Relaxed structures: CdHgSe2

In CdHgSe2, a fraction x of the Cd atoms was replaced by Zn. Every composition used one cell of 8 atoms with 2 of these sites, and the atoms and the lattice relaxed.

CdHgSe2 (Cm), relaxed in optB86b-vdW (VASP):
{"group": "Cm", "cell": {"a": 14.49, "b": 4.374, "c": 7.559, "beta": 100.05}, "sites": [["Cd", "2a", 0.2496, 0.5, 0.2476], ["Cd", "2a", 0.4989, 0, 0.4976], ["Hg", "2a", 0.2492, 0, 0.7466], ["Hg", "2a", 0.5, 0.5, 0.0005], ["Se", "2a", 0.1853, 0.5, 0.557], ["Se", "2a", 0.1884, 0, 0.063], ["Se", "2a", 0.4362, 0.5, 0.314], ["Se", "2a", 0.4374, 0, 0.8097]]}

CdHgSe2 (Cm), relaxed in BEEF-vdW (VASP):
{"group": "Cm", "cell": {"a": 14.774, "b": 4.458, "c": 7.712, "beta": 100.02}, "sites": [["Cd", "2a", 0.2497, 0.5, 0.248], ["Cd", "2a", 0.4985, 0, 0.4975], ["Hg", "2a", 0.0003, 0, 0.0009], ["Hg", "2a", 0.2491, 0, 0.7462], ["Se", "2a", 0.1848, 0.5, 0.5562], ["Se", "2a", 0.1889, 0, 0.0636], ["Se", "2a", 0.436, 0.5, 0.3144], ["Se", "2a", 0.4375, 0, 0.8093]]}

ZnHgSe2 (Cm), relaxed in r2SCAN (our DFT code):
{"group": "Cm", "cell": {"a": 13.842, "b": 4.158, "c": 7.29, "beta": 99.51}, "sites": [["Hg", "2a", 0.2533, 0.5, 0.259], ["Hg", "2a", 0.4965, 0.5, 0.9883], ["Se", "2a", 0.0583, 0.5, 0.2047], ["Se", "2a", 0.0682, 0, 0.6709], ["Se", "2a", 0.3009, 0.5, 0.9192], ["Se", "2a", 0.3251, 0, 0.4667], ["Zn", "2a", 0.0046, 0.5, 0.5078], ["Zn", "2a", 0.2483, 0, 0.7475]]}

ZnHgSe2 (Cm), relaxed in optB86b-vdW (VASP):
{"group": "Cm", "cell": {"a": 13.911, "b": 4.174, "c": 7.33, "beta": 99.45}, "sites": [["Hg", "2a", 0.2531, 0.5, 0.2589], ["Hg", "2a", 0.4964, 0.5, 0.9878], ["Se", "2a", 0.0582, 0.5, 0.2048], ["Se", "2a", 0.0683, 0, 0.6706], ["Se", "2a", 0.3008, 0.5, 0.9192], ["Se", "2a", 0.3253, 0, 0.467], ["Zn", "2a", 0.0047, 0.5, 0.508], ["Zn", "2a", 0.2484, 0, 0.7476]]}

ZnHgSe2 (Cm), relaxed in LDA (CP2K):
{"group": "Cm", "cell": {"a": 13.649, "b": 4.099, "c": 7.178, "beta": 99.55}, "sites": [["Hg", "2a", 0.2533, 0.5, 0.258], ["Hg", "2a", 0.4966, 0.5, 0.9894], ["Se", "2a", 0.0586, 0.5, 0.2049], ["Se", "2a", 0.068, 0, 0.6717], ["Se", "2a", 0.3013, 0.5, 0.9189], ["Se", "2a", 0.3248, 0, 0.4655], ["Zn", "2a", 0.0044, 0.5, 0.5085], ["Zn", "2a", 0.2482, 0, 0.7471]]}
